Monoclinic Zn3Al2Si3N8 from first principles

This crystal was derived from Zn3In2Si3N8 (Pm; itself made from InGa3N4 by substitution) by replacing In by Al.

Method
PBEsol: plane-wave DFT (VASP), gave the structure
PET-MAD-S 1.6: machine-learned potential, relaxed for itself

Computing times, on virtual CPUs of a shared server
Method | k-points | One run
PBEsol (VASP) | 5×8×3 | 5 min on 1 CPU
PET-MAD-S 1.6 | n/a | under 1 s on 1 CPU
One run is the wall time to compute the 16-atom cell from scratch, at fixed geometry with those k-points, plus any analysis of its bands, orbitals and charges, which differs between methods.

Structure
The crystal is monoclinic (Pm). Its primitive cell in POSCAR format:
Zn3Al2Si3N8
1.0
5.4385 0 0.0117
0 3.0464 0
-0.4365 0 9.9952
N Si Zn Al
8 3 3 2
Direct
0.1828 0.5 0.0686
0.1854 0.5 0.5541
0.0354 0 0.289
0.9685 0 0.8172
0.6683 0 0.0527
0.6372 0 0.5692
0.479 0.5 0.3285
0.5252 0.5 0.8056
0.1827 0.5 0.2486
0.671 0 0.7538
0.476 0.5 0.5041
0.1566 0.5 0.7458
0.9936 0 0.4932
0.6697 0 0.25
0.9959 0 0.0045
0.5062 0.5 0.9987

Al has 4 N at 1.83 to 1.94 Å; Zn has 4 N at 1.93 to 2.11 Å; Si has 4 N at 1.68 to 1.86 Å.

Properties
Property | PBEsol | PET-MAD-S 1.6
Band gap (eV) | 1.94 | n/a
Formation energy (eV/atom) | −0.962 | −1.045
Volume per atom (Å³) | 10.35 | 10.34
Bulk modulus (GPa) | n/a | 197
Harmonic-mean electron mass (m_e) | 0.334 | n/a
Harmonic-mean hole mass (m_e) | 1.04 | n/a

In PBEsol the gap is direct; the valence edge is mainly N p and Zn d.

Stability
At 0 K, PET-MAD-S 1.6 finds no imaginary vibration in a supercell of 64 atoms.